Relaxed structures: MgSe

Shear strain was applied to MgSe between [110] and [001]. The strain is the decrease of the right angle between them, in hundredths of a radian. Only the atoms relaxed in the strained cells.

MgSe (Fm-3m), relaxed in PBEsol+D3 (GPAW):
{"group": "Fm-3m", "cell": {"a": 5.413}, "sites": [["Mg", "4a", 0, 0, 0], ["Se", "4b", 0, 0, 0.5]]}

MgSe (Fm-3m), relaxed in HSE03 (VASP):
{"group": "Fm-3m", "cell": {"a": 5.461}, "sites": [["Mg", "4a", 0, 0, 0], ["Se", "4b", 0, 0, 0.5]]}

MgSe (Fm-3m), +1.8% shear strain between [110] and [001], relaxed in r2SCAN (VASP):
{"group": "C2/m", "cell": {"a": 6.635, "b": 3.863, "c": 3.864, "beta": 124.58}, "sites": [["Mg", "2a", 0, 0, 0], ["Se", "2d", 0, 0.5, 0.5]]}

MgSe (Fm-3m), +1.8% shear strain between [110] and [001], relaxed in SCAN+rVV10 (VASP):
{"group": "C2/m", "cell": {"a": 6.614, "b": 3.851, "c": 3.852, "beta": 124.58}, "sites": [["Mg", "2a", 0, 0, 0], ["Se", "2d", 0, 0.5, 0.5]]}

MgSe (Fm-3m), +1.8% shear strain between [110] and [001], relaxed in HSE03 (VASP):
{"group": "C2/m", "cell": {"a": 6.631, "b": 3.861, "c": 3.861, "beta": 124.58}, "sites": [["Mg", "2a", 0, 0, 0], ["Se", "2d", 0, 0.5, 0.5]]}

MgSe (Fm-3m), +1.8% shear strain between [110] and [001], relaxed in HSE06 (VASP):
{"group": "C2/m", "cell": {"a": 6.625, "b": 3.858, "c": 3.858, "beta": 124.58}, "sites": [["Mg", "2a", 0, 0, 0], ["Se", "2d", 0, 0.5, 0.5]]}

MgSe (Fm-3m), +3.6% shear strain between [110] and [001], relaxed in r2SCAN (VASP):
{"group": "C2/m", "cell": {"a": 6.578, "b": 3.863, "c": 3.864, "beta": 123.88}, "sites": [["Mg", "2a", 0, 0, 0], ["Se", "2d", 0, 0.5, 0.5]]}

MgSe (Fm-3m), +3.6% shear strain between [110] and [001], relaxed in SCAN+rVV10 (VASP):
{"group": "C2/m", "cell": {"a": 6.558, "b": 3.851, "c": 3.852, "beta": 123.88}, "sites": [["Mg", "2a", 0, 0, 0], ["Se", "2d", 0, 0.5, 0.5]]}

MgSe (Fm-3m), +3.6% shear strain between [110] and [001], relaxed in HSE03 (VASP):
{"group": "C2/m", "cell": {"a": 6.575, "b": 3.861, "c": 3.862, "beta": 123.88}, "sites": [["Mg", "2a", 0, 0, 0], ["Se", "2d", 0, 0.5, 0.5]]}

MgSe (Fm-3m), +3.6% shear strain between [110] and [001], relaxed in HSE06 (VASP):
{"group": "C2/m", "cell": {"a": 6.569, "b": 3.858, "c": 3.858, "beta": 123.88}, "sites": [["Mg", "2a", 0, 0, 0], ["Se", "2d", 0, 0.5, 0.5]]}

MgSe (Fm-3m), +5.4% shear strain between [110] and [001], relaxed in r2SCAN (VASP):
{"group": "C2/m", "cell": {"a": 6.522, "b": 3.863, "c": 3.865, "beta": 123.19}, "sites": [["Mg", "2a", 0, 0, 0], ["Se", "2d", 0, 0.5, 0.5]]}

MgSe (Fm-3m), +5.4% shear strain between [110] and [001], relaxed in PBEsol+D3 (GPAW):
{"group": "C2/m", "cell": {"a": 6.461, "b": 3.828, "c": 3.829, "beta": 123.19}, "sites": [["Mg", "2a", 0, 0, 0], ["Se", "2d", 0, 0.5, 0.5]]}

MgSe (Fm-3m), +5.4% shear strain between [110] and [001], relaxed in SCAN+rVV10 (VASP):
{"group": "C2/m", "cell": {"a": 6.501, "b": 3.851, "c": 3.853, "beta": 123.19}, "sites": [["Mg", "2a", 0, 0, 0], ["Se", "2d", 0, 0.5, 0.5]]}

MgSe (Fm-3m), +5.4% shear strain between [110] and [001], relaxed in HSE03 (VASP):
{"group": "C2/m", "cell": {"a": 6.518, "b": 3.861, "c": 3.863, "beta": 123.19}, "sites": [["Mg", "2a", 0, 0, 0], ["Se", "2d", 0, 0.5, 0.5]]}

MgSe (Fm-3m), +5.4% shear strain between [110] and [001], relaxed in HSE06 (VASP):
{"group": "C2/m", "cell": {"a": 6.512, "b": 3.858, "c": 3.859, "beta": 123.19}, "sites": [["Mg", "2a", 0, 0, 0], ["Se", "2d", 0, 0.5, 0.5]]}
